Relaxed structures: InGaSSe2

In InGaSSe2, every In atom was replaced by Al or Sb. Each began in the structure of InGaSSe2, and the atoms and the lattice relaxed within its symmetry.

InGaSSe2 (R3m), relaxed in HSE06+D3 (VASP):
{"group": "R3m", "cell": {"a": 3.878, "c": 28.529}, "sites": [["Ga", "3a", 0, 0, 0.2043], ["In", "3a", 0, 0, 0.7382], ["S", "3a", 0, 0, 0.1267], ["Se", "3a", 0, 0, 0.3565], ["Se", "3a", 0, 0, 0.5744]]}

InGaSSe2 (R3m), relaxed in rVV10 (our DFT code):
{"group": "R3m", "cell": {"a": 3.96, "c": 28.243}, "sites": [["Ga", "3a", 0, 0, 0.1938], ["In", "3a", 0, 0, 0.6633], ["S", "3a", 0, 0, 0.2737], ["Se", "3a", 0, 0, 0.0472], ["Se", "3a", 0, 0, 0.822]]}

InGaSSe2 (R3m), relaxed in optB88-vdW (VASP):
{"group": "R3m", "cell": {"a": 3.931, "c": 28.312}, "sites": [["Ga", "3a", 0, 0, 0.1943], ["In", "3a", 0, 0, 0.6629], ["S", "3a", 0, 0, 0.2736], ["Se", "3a", 0, 0, 0.0464], ["Se", "3a", 0, 0, 0.8227]]}

InGaSSe2 (R3m), relaxed in PBEsol+D3 (SIESTA):
{"group": "R3m", "cell": {"a": 3.884, "c": 27.733}, "sites": [["Ga", "3a", 0, 0, 0.2066], ["In", "3a", 0, 0, 0.7366], ["S", "3a", 0, 0, 0.1258], ["Se", "3a", 0, 0, 0.3518], ["Se", "3a", 0, 0, 0.5791]]}

AlGaSSe2 (R3m), relaxed in rVV10 (our DFT code):
{"group": "R3m", "cell": {"a": 3.768, "c": 27.831}, "sites": [["Al", "3a", 0, 0, 0.6623], ["Ga", "3a", 0, 0, 0.1967], ["S", "3a", 0, 0, 0.278], ["Se", "3a", 0, 0, 0.0415], ["Se", "3a", 0, 0, 0.8215]]}

AlGaSSe2 (R3m), relaxed in r2SCAN+D3(BJ) (our DFT code):
{"group": "R3m", "cell": {"a": 3.697, "c": 27.658}, "sites": [["Al", "3a", 0, 0, 0.6618], ["Ga", "3a", 0, 0, 0.1972], ["S", "3a", 0, 0, 0.2775], ["Se", "3a", 0, 0, 0.0405], ["Se", "3a", 0, 0, 0.823]]}

AlGaSSe2 (R3m), relaxed in optB88-vdW (VASP):
{"group": "R3m", "cell": {"a": 3.742, "c": 27.85}, "sites": [["Al", "3a", 0, 0, 0.738], ["Ga", "3a", 0, 0, 0.203], ["S", "3a", 0, 0, 0.122], ["Se", "3a", 0, 0, 0.359], ["Se", "3a", 0, 0, 0.578]]}

SbGaSSe2 (R3m), relaxed in rVV10 (our DFT code):
{"group": "R3m", "cell": {"a": 4.001, "c": 28.988}, "sites": [["Ga", "3a", 0, 0, 0.1926], ["S", "3a", 0, 0, 0.2702], ["Sb", "3a", 0, 0, 0.6627], ["Se", "3a", 0, 0, 0.0523], ["Se", "3a", 0, 0, 0.8222]]}

SbGaSSe2 (R3m), relaxed in r2SCAN+D3(BJ) (our DFT code):
{"group": "R3m", "cell": {"a": 3.913, "c": 29.015}, "sites": [["Ga", "3a", 0, 0, 0.1937], ["S", "3a", 0, 0, 0.2697], ["Sb", "3a", 0, 0, 0.6618], ["Se", "3a", 0, 0, 0.0503], ["Se", "3a", 0, 0, 0.8245]]}

SbGaSSe2 (R3m), relaxed in optB88-vdW (VASP):
{"group": "R3m", "cell": {"a": 3.968, "c": 29.079}, "sites": [["Ga", "3a", 0, 0, 0.1932], ["S", "3a", 0, 0, 0.2701], ["Sb", "3a", 0, 0, 0.6623], ["Se", "3a", 0, 0, 0.0516], ["Se", "3a", 0, 0, 0.8229]]}

SbGaSSe2 (R3m), relaxed in PBEsol+D3 (SIESTA):
{"group": "R3m", "cell": {"a": 3.927, "c": 28.481}, "sites": [["Ga", "3a", 0, 0, 0.2076], ["S", "3a", 0, 0, 0.1293], ["Sb", "3a", 0, 0, 0.7375], ["Se", "3a", 0, 0, 0.3468], ["Se", "3a", 0, 0, 0.5787]]}
